Relaxed structures: Cd2GaTaP4

In Cd2GaTaP4, one Ga atom in 4 was replaced by Mg, Si or Ge. All runs used one cell of 32 atoms, in which the atoms and the lattice relaxed.

Mg substituting for Ga in Cd2GaTaP4 (Pmm2), 1 in 4, relaxed in PBEsol:
{"group": "Fmm2", "cell": {"a": 15.613, "b": 16.19, "c": 11.742}, "sites": [["Cd", "16e", 0.1264, 0.1184, 0.3762], ["Cd", "16e", 0.1283, 0.1235, 0.8804], ["Ga", "4a", 0, 0, 0.119], ["Ga", "8d", 0.2479, 0, 0.1157], ["Mg", "4a", 0, 0, 0.6335], ["P", "8c", 0, 0.1217, 0.2368], ["P", "8c", 0, 0.1386, 0.7462], ["P", "8d", 0.1232, 0, 0.0068], ["P", "8d", 0.1284, 0, 0.5086], ["P", "16e", 0.1261, 0.2472, 0.51], ["P", "16e", 0.2495, 0.1242, 0.7337], ["Ta", "8b", 0.25, 0.25, 0.1301], ["Ta", "8c", 0, 0.2458, 0.1289]]}

Ge substituting for Ga in Cd2GaTaP4 (Pmm2), 1 in 4, spin-polarized, relaxed in PBEsol:
{"group": "Fmm2", "cell": {"a": 15.709, "b": 16.018, "c": 11.656}, "sites": [["Cd", "16e", 0.1234, 0.1225, 0.3765], ["Cd", "16e", 0.1259, 0.1206, 0.8761], ["Ga", "4a", 0, 0, 0.1188], ["Ga", "8d", 0.2497, 0, 0.6221], ["Ge", "4a", 0, 0, 0.6225], ["P", "8c", 0, 0.124, 0.7381], ["P", "8c", 0, 0.1251, 0.2361], ["P", "8d", 0.1236, 0, 0.5103], ["P", "8d", 0.1261, 0, 0.0104], ["P", "16e", 0.1254, 0.2493, 0.0106], ["P", "16e", 0.249, 0.1247, 0.2384], ["Ta", "8b", 0.25, 0.25, 0.1303], ["Ta", "8c", 0, 0.2497, 0.6286]]}
